Relaxed structures: KYS2

In KYS2, every K atom was replaced by Rb or Tl. Each began in the structure of KYS2, and the atoms and the lattice relaxed within its symmetry.

KYS2 (R-3m), relaxed in rVV10 (VASP):
{"group": "R-3m", "cell": {"a": 4.053, "c": 21.87}, "sites": [["K", "3b", 0, 0, 0.5], ["S", "6c", 0, 0, 0.2648], ["Y", "3a", 0, 0, 0]]}

RbYS2 (R-3m), relaxed in rVV10 (VASP):
{"group": "R-3m", "cell": {"a": 4.078, "c": 22.884}, "sites": [["Rb", "3b", 0, 0, 0.5], ["S", "6c", 0, 0, 0.2683], ["Y", "3a", 0, 0, 0]]}

TlYS2 (R-3m), relaxed in rVV10 (VASP):
{"group": "R-3m", "cell": {"a": 4.039, "c": 22.537}, "sites": [["S", "6c", 0, 0, 0.2669], ["Tl", "3b", 0, 0, 0.5], ["Y", "3a", 0, 0, 0]]}

TlYS2 (R-3m), held on the lattice of KYS2, relaxed in rVV10 (VASP):
{"group": "R-3m", "cell": {"a": 4.053, "c": 21.869}, "sites": [["S", "6c", 0, 0, 0.2662], ["Tl", "3b", 0, 0, 0.5], ["Y", "3a", 0, 0, 0]]}
